Monoclinic Ca2Sc3InO8 from first principles

This crystal was modelled from CaSc2O4 (Cmcm) by replacing 25% of the Sc by In in an ordered pattern.

Our DFT code relaxed the cell in HSE06, with our DFT code's soft PAW datasets, plane waves to 420 eV, Gaussian smearing of 0.02 eV. That geometry also served for G0W0@r2SCAN (VASP). A copy was also relaxed with r2SCAN (our DFT code).

Computing times, on virtual CPUs of a shared AMD EPYC server
Method | k-points | One run
HSE06 (our DFT code) | 9×9×3 | 3.2 min on 6 CPUs
r2SCAN (our DFT code) | 9×9×3 | 3.8 min on 1 CPU
r2SCAN+rVV10 (our DFT code) | 9×9×3 | 1.9 min on 1 CPU
PBE0-1/3 (our DFT code) | 5×5×2 | 2.2 min on 2 CPUs
G0W0@r2SCAN (VASP) | 4×4×1 | not given
evGW@r2SCAN (VASP) | 4×4×1 | not given
One run is the wall time to compute the 14-atom cell from scratch, at fixed geometry with those k-points, plus any analysis of its bands, orbitals and charges, which differs between methods. Semilocal runs correct the energies, forces and stresses of PBE0-1/3 (our DFT code) for a coarse k-mesh, and a single run's time leaves them out.

The G0W0@r2SCAN gap is rough, as its basis and k-mesh aren't fully converged.

Method | Band gap (eV) | Formation energy (eV/atom) | Volume per atom (Å³) | Harmonic-mean electron mass (m_e)
HSE06 | 4.77 | −3.148 | 12.02 | n/a
G0W0@r2SCAN | 5.28 | n/a | n/a | n/a
r2SCAN | 3.55 | −3.319 | 12.04 | 1.105

In HSE06 the gap is indirect. evGW@r2SCAN tends to overestimate gaps. The self-consistent evGW@r2SCAN in the program VASP gives a band gap of 6.22 eV.

Its HSE06 energy of mixing from CaSc2O4 and CaIn2O4 in the Cmcm structure is +8 meV/atom.

The crystal is monoclinic (Cm). Its primitive cell in POSCAR format:
Ca2Sc3InO8
1.0
1.5652 -5.1646 -0.0094
1.5652 5.1646 0.0094
0 0.0189 10.4126
O Ca In Sc
8 2 1 3
Direct
0.9987 0.0013 0.9934
0.9985 0.0015 0.5008
0.5468 0.4532 0.2537
0.4502 0.5498 0.7486
0.7343 0.2657 0.6094
0.2629 0.7371 0.3926
0.2756 0.7244 0.1111
0.7354 0.2646 0.8877
0.8864 0.1136 0.2528
0.1107 0.8893 0.7496
0.6348 0.3652 0.0731
0.3682 0.6318 0.9252
0.3648 0.6352 0.5723
0.6326 0.3674 0.4299